Monoclinic Na8Cu3Mn2O10 from first principles

The starting structure is that of Na8Cu5O10 (Cm), with the Cu on one of its sites replaced by Mn.

VASP relaxed the atoms and the lattice in PBE+U, with PBE PAW potentials (O, Na_pv, Mn_pv, Cu), a 520 eV cutoff, Gaussian smearing of 0.05 eV, U = 3.9 eV on Mn d and 4×4×4 k-points along the computed cell's own vectors. r2SCAN was run once at that geometry, with no U, from the same starting spins. The spins are collinear and spin–orbit coupling is left out, so no moment has an orbital part. An atom's moment is the part within a sphere round it, so the atoms' moments needn't add up to the cell's. In a test, such moments on V to Ni lay typically 0.2 to 0.4 μB from measured ordered moments. In a test, a search of spin orders like the one below ended with antiparallel spins for three in four known antiferromagnets, and with parallel ones for seven in eight ferromagnets.

Computing times, on virtual CPUs of a shared Intel Xeon server
Method | k-points | Work | Runs | Total CPU time
PBE+U (VASP) | 4×4×4 | 1 cell of 23 atoms, relaxed | 5 | 3.9 h
r2SCAN (VASP) | 4×4×4 | 1 cell of 23 atoms, fixed geometry | 1 | 98 min
A total includes any relaxation, mostly from another method's geometry, and further runs for band edges, spin states, other properties or references, whose cells and meshes can differ.

The PBE+U formation energy is against the pure elements, each relaxed by the same method but with no U on Mn. It includes the fitted corrections of Wang et al. (2021) that the Materials Project uses: −0.687 eV for each O and −1.668 eV for each Mn. In a test on known compounds, such values lay typically 0.05 eV per atom from measured enthalpies, and over 0.18 in one case of ten. It doesn't show whether the crystal is stable against other compounds.

The crystal is monoclinic, Cm (No. 8), with a = 8.214 Å, b = 14.303 Å, c = 5.846 Å, β = 110.9°. These and the sites are of the conventional cell, and the computed one has 23 atoms.

Element | Site | Position | Spin moment in PBE+U (μB) | Spin moment in r2SCAN (μB)
O | 4b | 0.1755, 0.3010, 0.5290 | 0.09 | 0.12
O | 2a | 0.6446, 0, 0.5228 | 0.21 | 0.21
O | 4b | 0.2579, 0.0982, 0.9795 | 0.10 | 0.12
O | 4b | 0.2811, 0.2914, 0.0070 | 0.09 | 0.12
O | 2a | 0.7826, 0, 0.0250 | 0.18 | 0.18
O | 4b | 0.1545, 0.1065, 0.4933 | 0.08 | 0.11
Na | 4b | 0.4119, 0.1210, 0.3960 | 0.00 | 0.00
Na | 4b | 0.3380, 0.3902, 0.3535 | 0.00 | 0.00
Na | 2a | 0.5176, 0, 0.0740 | 0.00 | 0.00
Na | 4b | 0.0838, 0.2191, 0.1671 | 0.01 | 0.00
Na | 2a | 0.0866, 0, 0.1473 | 0.00 | 0.00
Mn | 4b | 0.2189, 0.1996, 0.7523 | 3.80 | 3.64
Cu | 4b | 0.2270, 0.4011, 0.7794 | 0.54 | 0.59
Cu | 2a | 0.1956, 0, 0.7221 | 0.55 | 0.59

Property | Method and value
Net spin moment of the 23-atom cell | PBE+U gives 11.00 μB, r2SCAN gives 11.00 μB
Formation energy | PBE+U gives −1.561 eV/atom
Volume | PBE+U gives 13.95 Å³ per atom

In PBE+U the state given has parallel spins, and a gap at the computed k-points. Its spins started with sizes of 5 μB on Mn and 1 μB on Cu. The crystal was first relaxed from a start with parallel spins, and two other patterns of signs were then tried at that geometry. The first state is the one given. The nearest other had antiparallel spins that don't cancel, with a net moment of 7.00 μB for this cell, and lay 5 meV per atom of Cu or Mn above it. So small a difference leaves the true order open. The relaxation kept the symmetry of the atoms and their starting spins. Any distortions of under 0.02 Å were then averaged out.